K4Ag2PAs (Amm2)

This crystal was derived from K4Ag2PSb (Amm2; itself made from K2AuSb by substitution) by replacing Sb by As.

Method
The geometry is from PBEsol (GPAW, 550 eV cutoff) under symmetry constraints. Single-point runs followed with the hybrid HSE06@PBE (GPAW). Values from the machine-learned potential PET-MAD-S 1.6 follow a separate relaxation.

Computing times, on virtual CPUs of a shared server
Method | k-points | One run
PBEsol (GPAW) | 5×4×4 | 2.2 min on 2 CPUs
r2SCAN+D3(BJ) (VASP) | 5×4×4 | not given
HSE06@PBE (GPAW) | 3×3×3 | 2.9 min on 2 CPUs
PET-MAD-S 1.6 | n/a | under 1 s on 1 CPU
One run is the wall time to compute the 8-atom cell from scratch, at fixed geometry with those k-points, plus any analysis of its bands, orbitals and charges, which differs between methods.

The HSE06@PBE k-mesh misses a band edge, which was reached by a step of 0.09 eV along the PBEsol bands. The formation energy's elemental references include orthorhombic P.

Structure
The crystal is orthorhombic (Amm2). Its primitive cell in JSON:
{"lattice_angstrom": [[5.9118, 0.0, 0.0], [0.0, -4.9235, -3.8618], [0.0, 4.9235, -3.8618]], "species": ["P", "K", "K", "K", "K", "Ag", "Ag", "As"], "fractional": [[0.0, 0.2556, 0.2556], [0.0, 0.4668, 0.8123], [0.5, 0.1853, 0.5263], [0.0, 0.8123, 0.4668], [0.5, 0.5263, 0.1853], [0.7522, 0.0057, 0.0057], [0.2478, 0.0057, 0.0057], [0.5, 0.7423, 0.7423]]}

Properties
Property | Method and value
Band gap (eV) | PBEsol gives 1.14, HSE06@PBE gives 1.83
Formation energy (eV/atom) | PBEsol gives −0.361, PET-MAD-S 1.6 gives −0.484
Volume per atom (Å³) | PBEsol gives 28.10, PET-MAD-S 1.6 gives 28.90
Bulk modulus (GPa) | PET-MAD-S 1.6 gives 24

In PBEsol the gap is indirect; the valence edge is mainly As p, P p and Ag d.

Stability
At 0 K, PET-MAD-S 1.6 finds no imaginary vibration in a supercell of 64 atoms.